Relaxed structures: GaVO4

Films of GaVO4 with (001) faces were cut to different thicknesses. Each has the bulk's composition, and bare surfaces. Indices refer to the conventional cell of the ordered crystal (C2/m). The in-plane lattice was held at the bulk's, and all atoms relaxed.

GaVO4 (C2/m), relaxed in HSE06:
{"group": "C2/m", "cell": {"a": 11.97, "b": 3.599, "c": 6.624, "beta": 107.35}, "sites": [["Ga", "4i", 0.1993, 0, 0.3088], ["O", "4i", 0.046, 0, 0.3405], ["O", "4i", 0.1295, 0.5, 0.7004], ["O", "4i", 0.1373, 0, 0.9988], ["O", "4i", 0.2459, 0.5, 0.3501], ["V", "4i", 0.1007, 0, 0.7427]]}

GaVO4 (C2/m), relaxed in r2SCAN+D3(BJ)-ATM:
{"group": "C2/m", "cell": {"a": 12.01, "b": 3.612, "c": 6.526, "beta": 107.57}, "sites": [["Ga", "4i", 0.1992, 0, 0.3074], ["O", "4i", 0.0492, 0, 0.3503], ["O", "4i", 0.1286, 0.5, 0.695], ["O", "4i", 0.1361, 0, 0.9976], ["O", "4i", 0.2441, 0.5, 0.3481], ["V", "4i", 0.0994, 0, 0.7339]]}

The (001) surface of GaVO4 (C2/m), 6.2 Å film, relaxed in HSE06:
12
Lattice="6.2508 -0.0068 0 -1.0317 3.4468 0 0 0 17.3774" pbc="T T F"
O 3.489 2.922 6.41
O 1.711 0.512 6.524
O -0.322 1.781 6.691
Ga 1.672 2.378 6.825
V 4.991 3.372 7.009
O 4.864 3.334 8.631
O 1.832 2.426 8.747
V 1.705 2.388 10.368
Ga 5.025 3.382 10.553
O 1.799 0.539 10.686
O -0.234 1.808 10.853
O 3.207 2.838 10.967

The (001) surface of GaVO4 (C2/m), 6.2 Å film, relaxed in PBEsol:
12
Lattice="6.3027 0 0 -1.0365 3.4628 0 0 0 17.3774" pbc="T T F"
O 3.514 2.938 6.412
O 1.717 0.514 6.512
O -0.322 1.79 6.684
Ga 1.692 2.393 6.82
V 5.041 3.395 7.002
O 4.917 3.358 8.644
O 1.841 2.438 8.734
V 1.717 2.4 10.375
Ga 5.066 3.403 10.557
O 1.814 0.543 10.694
O -0.225 1.819 10.866
O 3.244 2.858 10.965

The (001) surface of GaVO4 (C2/m), 6.2 Å film, relaxed in r2SCAN:
12
Lattice="6.281 -0.0076 0 -1.0371 3.4649 0 0 0 17.3774" pbc="T T F"
O 3.497 2.934 6.408
O 1.725 0.516 6.524
O -0.318 1.792 6.685
Ga 1.682 2.391 6.823
V 5.018 3.39 7.005
O 4.893 3.352 8.645
O 1.835 2.437 8.733
V 1.709 2.399 10.372
Ga 5.046 3.398 10.555
O 1.802 0.539 10.693
O -0.241 1.815 10.853
O 3.231 2.855 10.97

The (001) surface of GaVO4 (C2/m), 6.2 Å film, relaxed in r2SCAN+D3(BJ)-ATM:
12
Lattice="6.2695 -0.0088 0 -1.0359 3.4608 0 0 0 17.3774" pbc="T T F"
O 3.49 2.93 6.403
O 1.722 0.515 6.526
O -0.318 1.79 6.69
Ga 1.68 2.388 6.824
V 5.008 3.384 7.008
O 4.876 3.345 8.647
O 1.838 2.436 8.731
V 1.706 2.396 10.369
Ga 5.034 3.392 10.554
O 1.799 0.539 10.687
O -0.241 1.813 10.851
O 3.225 2.851 10.974

The (001) surface of GaVO4 (C2/m), 12.4 Å film, relaxed in HSE06:
24
Lattice="6.2508 -0.0068 0 -1.0317 3.4468 0 0 0 23.5935" pbc="T T F"
O 3.501 2.926 6.402
O 1.717 0.514 6.463
O -0.311 1.785 6.669
Ga 1.677 2.38 6.763
V 5.007 3.376 6.994
O 4.907 3.347 8.616
O 1.815 2.421 8.689
V 1.72 2.393 10.309
O 1.822 0.545 10.55
Ga 5.061 3.393 10.569
O -0.224 1.811 10.838
O 3.249 2.85 10.837
O 1.576 2.349 12.756
O 5.049 3.389 12.756
O 4.035 1.208 13.043
Ga -0.236 1.807 13.025
V 3.105 2.807 13.285
O 3.01 2.779 14.904
O -0.082 1.853 14.977
V -0.182 1.823 16.6
Ga 3.148 2.82 16.83
O 5.136 3.415 16.924
O 4.14 1.239 17.13
O 1.324 2.274 17.192

The (001) surface of GaVO4 (C2/m), 12.4 Å film, relaxed in PBEsol:
24
Lattice="6.3027 0 0 -1.0365 3.4628 0 0 0 23.5935" pbc="T T F"
O 3.515 2.939 6.435
O 1.715 0.514 6.5
O -0.321 1.79 6.694
Ga 1.689 2.392 6.814
V 5.046 3.397 7.016
O 1.827 2.434 8.729
O 4.943 3.366 8.659
V 1.726 2.403 10.375
O 1.835 0.549 10.594
Ga 5.096 3.412 10.586
O -0.231 1.818 10.847
O 3.288 2.871 10.897
O 1.583 2.36 12.696
O 5.101 3.414 12.746
O 4.072 1.219 13
Ga -0.225 1.819 13.007
V 3.145 2.828 13.219
O -0.072 1.865 14.935
O 3.043 2.798 14.865
V -0.175 1.834 16.578
Ga 3.181 2.839 16.78
O 5.192 3.441 16.899
O 4.192 1.255 17.094
O 1.356 2.293 17.159

The (001) surface of GaVO4 (C2/m), 12.4 Å film, relaxed in r2SCAN:
24
Lattice="6.281 -0.0076 0 -1.0371 3.4649 0 0 0 23.5935" pbc="T T F"
O 3.504 2.936 6.424
O 1.728 0.517 6.497
O -0.312 1.794 6.688
Ga 1.684 2.392 6.799
V 5.029 3.393 7.013
O 1.82 2.432 8.711
O 4.929 3.363 8.654
V 1.723 2.403 10.353
O 1.827 0.547 10.582
Ga 5.084 3.409 10.585
O -0.239 1.816 10.845
O 3.276 2.868 10.88
O 1.572 2.358 12.713
O 5.087 3.41 12.748
O 4.057 1.215 13.012
Ga -0.236 1.817 13.009
V 3.125 2.823 13.241
O -0.081 1.863 14.939
O 3.028 2.794 14.882
V -0.181 1.833 16.58
Ga 3.164 2.835 16.795
O 5.16 3.432 16.905
O 4.157 1.244 17.097
O 1.344 2.29 17.17

The (001) surface of GaVO4 (C2/m), 12.4 Å film, relaxed in r2SCAN+D3(BJ)-ATM:
24
Lattice="6.2695 -0.0088 0 -1.0359 3.4608 0 0 0 23.5935" pbc="T T F"
O 3.496 2.932 6.425
O 1.725 0.516 6.505
O -0.312 1.792 6.697
Ga 1.682 2.389 6.807
V 5.019 3.388 7.021
O 1.821 2.431 8.716
O 4.913 3.356 8.661
V 1.719 2.4 10.356
O 1.825 0.546 10.584
Ga 5.074 3.404 10.586
O -0.24 1.814 10.845
O 3.271 2.865 10.886
O 1.567 2.355 12.707
O 5.078 3.406 12.749
O 4.049 1.212 13.009
Ga -0.236 1.815 13.007
V 3.118 2.819 13.237
O -0.075 1.863 14.933
O 3.017 2.789 14.878
V -0.181 1.831 16.573
Ga 3.156 2.83 16.787
O 5.15 3.427 16.896
O 4.149 1.242 17.089
O 1.342 2.287 17.169

The (001) surface of GaVO4 (C2/m), 18.6 Å film, relaxed in HSE06:
36
Lattice="6.2508 -0.0068 0 -1.0317 3.4468 0 0 0 29.8095" pbc="T T F"
O 1.725 0.516 6.408
O 3.508 2.928 6.354
O -0.304 1.787 6.616
Ga 1.684 2.382 6.711
V 5.016 3.379 6.942
O 1.814 2.421 8.636
O 4.922 3.351 8.566
V 1.733 2.396 10.257
O 1.831 0.548 10.504
Ga 5.071 3.396 10.518
O -0.215 1.813 10.798
O 3.259 2.853 10.771
O 1.593 2.355 12.735
O 5.053 3.39 12.707
O 4.045 1.211 13.015
Ga -0.224 1.811 12.956
V 3.12 2.812 13.274
O -0.086 1.852 14.917
O 3.04 2.788 14.892
V -0.166 1.828 16.535
O 5.16 3.422 16.794
Ga 3.179 2.829 16.853
O 4.152 1.243 17.103
O 1.362 2.285 17.075
O -0.305 1.786 19.039
O 3.169 2.826 19.011
O 2.155 0.645 19.305
Ga 4.134 1.237 19.292
V 1.222 2.244 19.553
O 4.283 1.282 21.243
O 1.14 2.219 21.174
V 4.189 1.254 22.868
Ga 1.27 2.258 23.099
O 3.258 2.853 23.193
O 2.261 0.677 23.401
O 5.697 1.705 23.456

The (001) surface of GaVO4 (C2/m), 18.6 Å film, relaxed in PBEsol:
36
Lattice="6.3027 0 0 -1.0365 3.4628 0 0 0 29.8095" pbc="T T F"
O 3.52 2.94 6.436
O 1.721 0.515 6.499
O -0.316 1.792 6.694
Ga 1.695 2.394 6.814
V 5.051 3.399 7.016
O 1.829 2.434 8.729
O 4.95 3.368 8.659
V 1.73 2.405 10.375
O 1.839 0.551 10.597
Ga 5.099 3.413 10.587
O -0.227 1.819 10.849
O 3.29 2.871 10.895
O 1.587 2.362 12.71
O 5.103 3.414 12.745
O 4.074 1.219 13.004
Ga -0.223 1.82 13.002
V 3.15 2.829 13.231
O -0.081 1.862 14.933
O 3.065 2.804 14.877
V -0.166 1.837 16.578
Ga 3.207 2.847 16.808
O 5.212 3.447 16.805
O 4.184 1.252 17.065
O 1.396 2.305 17.099
O -0.307 1.795 18.915
O 3.211 2.848 18.961
O 2.181 0.653 19.213
Ga 4.187 1.253 19.223
V 1.253 2.262 19.435
O 1.155 2.232 21.08
O 4.337 1.298 21.151
V 4.235 1.268 22.793
Ga 1.289 2.272 22.996
O 3.3 2.874 23.116
O 2.299 0.688 23.31
O 5.766 1.726 23.374

The (001) surface of GaVO4 (C2/m), 18.6 Å film, relaxed in r2SCAN:
36
Lattice="6.281 -0.0076 0 -1.0371 3.4649 0 0 0 29.8095" pbc="T T F"
O 3.508 2.938 6.416
O 1.732 0.519 6.486
O -0.308 1.795 6.678
Ga 1.688 2.393 6.789
V 5.034 3.394 7.004
O 4.936 3.365 8.645
O 1.821 2.433 8.701
V 1.729 2.405 10.342
O 1.833 0.549 10.575
Ga 5.088 3.411 10.576
O -0.234 1.818 10.838
O 3.28 2.869 10.866
O 1.58 2.361 12.72
O 5.09 3.411 12.733
O 4.062 1.216 13.008
Ga -0.232 1.818 12.986
V 3.134 2.826 13.248
O -0.088 1.861 14.92
O 3.056 2.802 14.889
V -0.166 1.838 16.561
Ga 3.199 2.845 16.823
O 5.187 3.44 16.801
O 4.159 1.245 17.077
O 1.388 2.303 17.089
O -0.312 1.794 18.944
O 3.202 2.846 18.972
O 2.172 0.65 19.234
Ga 4.161 1.245 19.233
V 1.239 2.258 19.467
O 1.147 2.231 21.108
O 4.313 1.291 21.164
V 4.215 1.262 22.805
Ga 1.28 2.271 23.021
O 3.276 2.868 23.131
O 2.273 0.68 23.324
O 5.741 1.718 23.394

The (001) surface of GaVO4 (C2/m), 18.6 Å film, relaxed in r2SCAN+D3(BJ)-ATM:
36
Lattice="6.2695 -0.0088 0 -1.0359 3.4608 0 0 0 29.8095" pbc="T T F"
O 3.504 2.934 6.422
O 1.733 0.519 6.5
O -0.305 1.794 6.694
Ga 1.689 2.391 6.803
V 5.027 3.39 7.017
O 1.825 2.432 8.712
O 4.922 3.359 8.658
V 1.728 2.403 10.353
O 1.832 0.548 10.584
Ga 5.08 3.406 10.583
O -0.234 1.816 10.844
O 3.277 2.866 10.879
O 1.577 2.357 12.719
O 5.083 3.407 12.741
O 4.055 1.214 13.011
Ga -0.23 1.817 12.992
V 3.129 2.822 13.249
O -0.084 1.86 14.92
O 3.046 2.797 14.889
V -0.167 1.835 16.56
Ga 3.191 2.841 16.818
O 5.176 3.435 16.798
O 4.148 1.242 17.068
O 1.385 2.3 17.091
O -0.316 1.791 18.931
O 3.195 2.842 18.966
O 2.166 0.648 19.226
Ga 4.151 1.242 19.227
V 1.234 2.255 19.456
O 1.137 2.226 21.097
O 4.309 1.29 21.152
V 4.204 1.258 22.792
Ga 1.272 2.266 23.006
O 3.267 2.863 23.116
O 2.265 0.678 23.309
O 5.727 1.714 23.387
